Crystal record: SrPbCl4 (P4/nmm)

SrPbCl4 was derived from BaPbF4 (P4/nmm; itself made from BaSnF4 by substitution) by replacing Ba by Sr, then replacing F by Cl.

We optimised the atoms and lattice with plane-wave r2SCAN+D3(BJ) in VASP, keeping the symmetry. We then ran the hybrid HSE06@PBE (GPAW) on the result. For comparison we relaxed it with rev-vdW-DF2 (Quantum ESPRESSO).

Computing times, on virtual CPUs of a shared Intel Xeon server
Method | k-points | One run
r2SCAN+D3(BJ) (VASP) | 4×4×2 | not given
rev-vdW-DF2 (Quantum ESPRESSO) | 4×4×2 | 3.4 min on 4 CPUs
LAK (VASP) | 4×4×2 | not given
HSE06@PBE (GPAW) | 3×3×1 | not given
One run is the wall time to compute the 12-atom cell from scratch, at fixed geometry with those k-points, plus any analysis of its bands, orbitals and charges, which differs between methods.

A machine-learned potential finds that this structure, once disturbed, distorts and gains at least 147 meV per atom. Spin-orbit coupling is left out of the properties listed below, though the crystal holds Pb.

The crystal is tetragonal (P4/nmm). Its primitive cell in POSCAR format:
SrPbCl4
1.0
5.4221 0 0
0 5.4221 0
0 0 11.0599
Cl Sr Pb
8 2 2
Direct
0 0 0.8394
0.5 0.5 0.8394
0.5 0.5 0.1606
0 0 0.1606
0 0 0.5
0.5 0.5 0.5
0 0.5 0.3298
0.5 0 0.6702
0 0.5 0.6199
0.5 0 0.3801
0 0.5 0.0917
0.5 0 0.9083

Pb has 5 Cl at 2.63 to 2.82 Å.

Method | Band gap (eV) | Formation energy (eV/atom) | Volume per atom (Å³) | Harmonic-mean hole mass (m_e)
r2SCAN+D3(BJ) | 3.77 | −2.004 | 27.10 | 1.52
HSE06@PBE | 4.36 | n/a | n/a | n/a
rev-vdW-DF2 | 3.19 | −1.860 | 27.15 | n/a

In r2SCAN+D3(BJ) the gap is indirect; the valence edge is mainly Cl p; the conduction edge is mainly Pb p and Cl p.

At 0 K, local-orbital vdW-DF-C09 in the program SIESTA finds it unstable, with imaginary vibration at the zone centre (down to 54i cm⁻¹).